BeHg4Te5 (Cm)

The starting structure is that of HgTe (F-43m), with 1/5 of the Hg replaced by Be in one ordered arrangement.

The geometry is from HSE06 (our DFT code, 420 eV cutoff) under symmetry constraints. Single-point runs followed with r2SCAN+D4 (our DFT code). Values from r2SCAN (our DFT code) and the machine-learned potential PET-MAD-S 1.6 follow a separate relaxation.

Computing times, on virtual CPUs of a shared AMD EPYC server
Method | k-points | One run
HSE06 (our DFT code) | 6×6×6 | 80 s on 16 CPUs
HSE06 (VASP) | 4×4×4 | not given
r2SCAN (our DFT code) | 6×6×6 | 3.2 min on 2 CPUs
r2SCAN+D4 (our DFT code) | 6×6×6 | 90 s on 2 CPUs
HSEsol (VASP) | 3×3×3 | not given
PET-MAD-S 1.6 | n/a | under 1 s on 1 CPU
One run is the wall time to compute the 10-atom cell from scratch, at fixed geometry with those k-points, plus any analysis of its bands, orbitals and charges, which differs between methods. Semilocal runs correct the energies, forces and stresses of HSE06 (VASP) for a coarse k-mesh, and a single run's time leaves them out.

Spin-orbit coupling is left out of the properties listed below, though the crystal holds Hg and Te.

Property | Method and value
Band gap (eV) | HSE06 gives 0.50, r2SCAN gives 0.11, r2SCAN+D4 gives 0.13
Formation energy (eV/atom) | HSE06 gives −0.293, r2SCAN gives −0.224, PET-MAD-S 1.6 gives −0.246
Volume per atom (Å³) | HSE06 gives 32.29, r2SCAN gives 32.48, PET-MAD-S 1.6 gives 32.52
Bulk modulus (GPa) | PET-MAD-S 1.6 gives 42
Shear modulus (GPa) | PET-MAD-S 1.6 gives 16
Debye temperature from elasticity (K) | PET-MAD-S 1.6 gives 152

In HSE06 the gap is direct; the valence edge is mainly Te p; the conduction edge is mainly Hg s and Te s.

At 0 K, PBEsol in our DFT code finds no imaginary vibration at the zone centre.

Monoclinic, Cm (No. 8), with a = 14.883 Å, b = 4.489 Å, c = 11.039 Å, β = 118.9°
Be 2a (0.2000, 0, 0.7966)
Te 2a (0.0238, 0, 0.7589), 2a (0.5955, 0, 0.1562), 2a (0.2088, 0, 0.5814), 2a (0.7801, 0, 0.9149), 2a (0.3945, 0, 0.3432)
Hg 2a (0.9918, 0, 0.9951), 2a (0.6039, 0, 0.4183), 2a (0.7925, 0, 0.1778), 2a (0.4091, 0, 0.6076)

Be has 4 Te at 2.44 to 2.58 Å; Hg has 4 Te at 2.81 to 2.87 Å.